Relaxed structures: Sn2WMoS8

In Sn2WMoS8, every S atom was replaced by Se or Te. Each began in the structure of Sn2WMoS8, and the atoms and the lattice relaxed within its symmetry.

Sn2WMoSe8 (P3m1), relaxed in r2SCAN+rVV10 (VASP):
{"group": "P3m1", "cell": {"a": 3.53, "c": 25.71}, "sites": [["Mo", "1a", 0, 0, 0.8758], ["Se", "1a", 0, 0, 0.0614], ["Se", "1a", 0, 0, 0.1854], ["Se", "1a", 0, 0, 0.5574], ["Se", "1a", 0, 0, 0.6937], ["Se", "1b", "1/3", "2/3", 0.3071], ["Se", "1b", "1/3", "2/3", 0.4435], ["Se", "1b", "1/3", "2/3", 0.8139], ["Se", "1b", "1/3", "2/3", 0.9377], ["Sn", "1a", 0, 0, 0.3752], ["Sn", "1b", "1/3", "2/3", 0.6256], ["W", "1b", "1/3", "2/3", 0.1234]]}

Sn2WMoTe8 (P3m1), unstable to distortion according to a learned potential, relaxed in r2SCAN+rVV10 (VASP):
{"group": "P3m1", "cell": {"a": 3.656, "c": 29.513}, "sites": [["Mo", "1a", 0, 0, 0.8815], ["Sn", "1a", 0, 0, 0.3706], ["Sn", "1b", "1/3", "2/3", 0.6299], ["Te", "1a", 0, 0, 0.0584], ["Te", "1a", 0, 0, 0.1776], ["Te", "1a", 0, 0, 0.5568], ["Te", "1a", 0, 0, 0.7029], ["Te", "1b", "1/3", "2/3", 0.2976], ["Te", "1b", "1/3", "2/3", 0.4438], ["Te", "1b", "1/3", "2/3", 0.822], ["Te", "1b", "1/3", "2/3", 0.9411], ["W", "1b", "1/3", "2/3", 0.118]]}

Sn2WMoTe8 (P3m1), unstable to distortion according to a learned potential, relaxed in rev-vdW-DF2 (VASP):
{"group": "P3m1", "cell": {"a": 3.582, "c": 29.929}, "sites": [["Mo", "1a", 0, 0, 0.883], ["Sn", "1a", 0, 0, 0.369], ["Sn", "1b", "1/3", "2/3", 0.6314], ["Te", "1a", 0, 0, 0.0562], ["Te", "1a", 0, 0, 0.1768], ["Te", "1a", 0, 0, 0.552], ["Te", "1a", 0, 0, 0.7093], ["Te", "1b", "1/3", "2/3", 0.2912], ["Te", "1b", "1/3", "2/3", 0.4484], ["Te", "1b", "1/3", "2/3", 0.823], ["Te", "1b", "1/3", "2/3", 0.9431], ["W", "1b", "1/3", "2/3", 0.1165]]}

Sn2WMoSe8 (P3m1), held on the lattice of Sn2WMoS8, relaxed in rev-vdW-DF2 (VASP) (doubtful: two programs disagree under rev-vdW-DF2):
{"group": "P3m1", "cell": {"a": 3.382, "c": 24.298}, "sites": [["Mo", "1a", 0, 0, 0.8767], ["Se", "1a", 0, 0, 0.055], ["Se", "1a", 0, 0, 0.19], ["Se", "1a", 0, 0, 0.5446], ["Se", "1a", 0, 0, 0.7025], ["Se", "1b", "1/3", "2/3", 0.2984], ["Se", "1b", "1/3", "2/3", 0.4565], ["Se", "1b", "1/3", "2/3", 0.8095], ["Se", "1b", "1/3", "2/3", 0.9436], ["Sn", "1a", 0, 0, 0.3741], ["Sn", "1b", "1/3", "2/3", 0.6268], ["W", "1b", "1/3", "2/3", 0.1225]]}
